Triclinic Li2BiAsF12 from first principles

The starting structure is that of NaAsF6 (R-3), with half of the As replaced by Bi and Na replaced by Li in one ordered arrangement.

Method
We optimised the atoms and lattice with plane-wave PBE, keeping the symmetry. We then ran the hybrid B3LYP on the result. For comparison we relaxed it with the machine-learned potential SevenNet-l3i5.

Computing times, on virtual CPUs of a shared Intel Xeon (Granite Rapids) server
Method | k-points | One run
PBE | 6×6×3 | 3.5 min on 1 CPU
r2SCAN | 6×6×3 | 92 s on 1 CPU
B3LYP | 3×3×2 | 6.9 min on 1 CPU
SevenNet-l3i5 | n/a | under 1 s on 1 CPU
One run is the wall time to compute the 16-atom cell from scratch, at fixed geometry with those k-points, plus any analysis of its bands, orbitals and charges, which differs between methods.

Spin-orbit coupling is left out of the properties listed below, though the crystal holds Bi.

Structure
The crystal is triclinic (P-1). Its primitive cell in extended XYZ format, in Å:
16
Lattice="-5.3507 -0.0001 0.0001 2.7065 4.8521 -0.0001 -0.0137 -2.9789 -8.7798" pbc="T T T"
Li 0.031 0.198 -6.697
Li -2.689 1.675 -2.082
F -3.737 -0.835 -5.994
F -0.472 -1.579 -7.803
F -1.064 -0.475 -5.078
F -1.71 1.227 -7.432
F 0.591 1.752 -5.485
F 1.265 1.002 -8.208
F -0.947 0.646 -1.347
F -3.249 0.121 -3.295
F -3.923 0.871 -0.571
F 1.08 2.709 -2.786
F -2.186 3.452 -0.977
F -1.594 2.348 -3.702
As 0 0 0
Bi -2.682 -1.489 -4.39

Properties
Property | Method and value
Band gap (eV) | PBE gives 2.83, B3LYP gives 5.03
Formation energy (eV/atom) | PBE gives −2.268, SevenNet-l3i5 gives −2.313
Volume per atom (Å³) | PBE gives 14.25, SevenNet-l3i5 gives 13.89
Mean static permittivity | PBE gives 7.2

In PBE the gap is direct; the valence edge is mainly F p; the conduction edge is mainly F p and Bi s. r2SCAN in a DFT program disagrees on the volume per atom, giving 12.46 Å³.

Stability
At 0 K, PBE finds no imaginary vibration at the zone centre.